Crystal record: MgCdZn2S3Te (Pmm2)

This crystal was built from Cd2Zn2S3Se (Pmm2; itself made from CdZnS2 by substitution) by replacing Se by Te, then making a 1 + 1 superlattice of Cd and Mg (001) planes (on the ordered crystal's own axes).

Method
Structure relaxed by PBE in the program VASP. Also run on that structure: the hybrid HSE06@PBE (GPAW). Relaxed separately: the machine-learned potential PET-MAD-S 1.6+D3(BJ).

Computing times, on virtual CPUs of a shared server
Method | k-points | One run
PBE (VASP) | 6×6×2 | not given
r2SCAN (VASP) | 6×6×2 | not given
HSE06@PBE (GPAW) | 4×4×1 | 1.9 min on 2 CPUs
PET-MAD-S 1.6+D3(BJ) | n/a | under 1 s on 1 CPU
One run is the wall time to compute the 8-atom cell from scratch, at fixed geometry with those k-points, plus any analysis of its bands, orbitals and charges, which differs between methods.

Spin-orbit coupling is left out of the properties listed below, though the crystal holds Te. The formation energy's elemental references include the S8 molecule.

Structure
The crystal is orthorhombic (Pmm2). Its primitive cell in JSON:
{"lattice_angstrom": [[4.0896, 0.0, 0.0], [0.0, 4.1372, 0.0], [0.0, 0.0, 11.5722]], "species": ["S", "S", "S", "Zn", "Zn", "Te", "Mg", "Cd"], "fractional": [[0.0, 0.5, 0.8722], [0.5, 0.0, 0.6566], [0.5, 0.0, 0.1094], [0.0, 0.0, 0.765], [0.0, 0.0, 0.2204], [0.0, 0.5, 0.3599], [0.5, 0.5, 0.9915], [0.5, 0.5, 0.525]]}

Stability
At 0 K, PET-MAD-S 1.6+D3(BJ) finds no imaginary vibration in a supercell of 32 atoms.

Properties
Band gap (eV): PBE gives 0.63, HSE06@PBE gives 1.34
Formation energy (eV/atom): PBE gives −0.797, PET-MAD-S 1.6+D3(BJ) gives −1.023
Volume per atom (Å³): PBE gives 24.47, PET-MAD-S 1.6+D3(BJ) gives 23.40
Bulk modulus (GPa): PET-MAD-S 1.6+D3(BJ) gives 61

In PBE the gap is indirect; the valence edge is mainly Te p; the conduction edge is mainly Zn s and S s.